Relaxed structures: Ti2N

Biaxial strain was applied to Ti2N in the (001) plane. Positive strain is tensile. The atoms and the rest of the lattice relaxed, so that the only stress is the imposed one.

Ti2N (P42/mnm), +1.2% biaxial strain in the (001) plane, relaxed in PBEsol (our DFT code):
{"group": "P4_2/mnm", "cell": {"a": 4.962, "c": 2.985}, "sites": [["N", "2a", 0, 0, 0], ["Ti", "4f", 0.2024, 0.7976, 0.5]]}

Ti2N (P42/mnm), +1.2% biaxial strain in the (001) plane, relaxed in PBE (VASP):
{"group": "P4_2/mnm", "cell": {"a": 5.017, "c": 3.019}, "sites": [["N", "2a", 0, 0, 0], ["Ti", "4f", 0.2024, 0.7976, 0.5]]}

Ti2N (P42/mnm), +1.2% biaxial strain in the (001) plane, relaxed in LDA (SIESTA):
{"group": "P4_2/mnm", "cell": {"a": 4.934, "c": 2.972}, "sites": [["N", "2a", 0, 0, 0], ["Ti", "4f", 0.2027, 0.7973, 0.5]]}

Ti2N (P42/mnm), +2.4% biaxial strain in the (001) plane, relaxed in PBEsol (our DFT code):
{"group": "P4_2/mnm", "cell": {"a": 5.021, "c": 2.97}, "sites": [["N", "2a", 0, 0, 0], ["Ti", "4f", 0.2016, 0.7984, 0.5]]}

Ti2N (P42/mnm), +2.4% biaxial strain in the (001) plane, relaxed in PBE (VASP):
{"group": "P4_2/mnm", "cell": {"a": 5.076, "c": 3.004}, "sites": [["N", "2a", 0, 0, 0], ["Ti", "4f", 0.2015, 0.7985, 0.5]]}

Ti2N (P42/mnm), +2.4% biaxial strain in the (001) plane, relaxed in LDA (SIESTA):
{"group": "P4_2/mnm", "cell": {"a": 4.992, "c": 2.956}, "sites": [["N", "2a", 0, 0, 0], ["Ti", "4f", 0.202, 0.798, 0.5]]}

Ti2N (P42/mnm), +3.6% biaxial strain in the (001) plane, relaxed in PBEsol (our DFT code):
{"group": "P4_2/mnm", "cell": {"a": 5.08, "c": 2.957}, "sites": [["N", "2a", 0, 0, 0], ["Ti", "4f", 0.2005, 0.7995, 0.5]]}

Ti2N (P42/mnm), +3.6% biaxial strain in the (001) plane, relaxed in PBE (VASP):
{"group": "P4_2/mnm", "cell": {"a": 5.136, "c": 2.99}, "sites": [["N", "2a", 0, 0, 0], ["Ti", "4f", 0.2003, 0.7997, 0.5]]}

Ti2N (P42/mnm), +3.6% biaxial strain in the (001) plane, relaxed in r2SCAN (our DFT code):
{"group": "P4_2/mnm", "cell": {"a": 5.114, "c": 2.979}, "sites": [["N", "2a", 0, 0, 0], ["Ti", "4f", 0.2001, 0.7999, 0.5]]}

Ti2N (P42/mnm), +3.6% biaxial strain in the (001) plane, relaxed in LDA (SIESTA):
{"group": "P4_2/mnm", "cell": {"a": 5.051, "c": 2.941}, "sites": [["N", "2a", 0, 0, 0], ["Ti", "4f", 0.2011, 0.7989, 0.5]]}

Ti2N (P42/mnm), +3.6% biaxial strain in the (001) plane, other dimensions held, relaxed in PBEsol (our DFT code):
{"group": "P4_2/mnm", "cell": {"a": 5.08, "c": 3.002}, "sites": [["N", "2a", 0, 0, 0], ["Ti", "4f", 0.2003, 0.7997, 0.5]]}

Ti2N (P42/mnm), +3.6% biaxial strain in the (001) plane, other dimensions held, relaxed in PBE (VASP):
{"group": "P4_2/mnm", "cell": {"a": 5.136, "c": 3.036}, "sites": [["N", "2a", 0, 0, 0], ["Ti", "4f", 0.2001, 0.7999, 0.5]]}

Ti2N (P42/mnm), +3.6% biaxial strain in the (001) plane, other dimensions held, relaxed in LDA (SIESTA):
{"group": "P4_2/mnm", "cell": {"a": 5.051, "c": 2.988}, "sites": [["N", "2a", 0, 0, 0], ["Ti", "4f", 0.2008, 0.7992, 0.5]]}
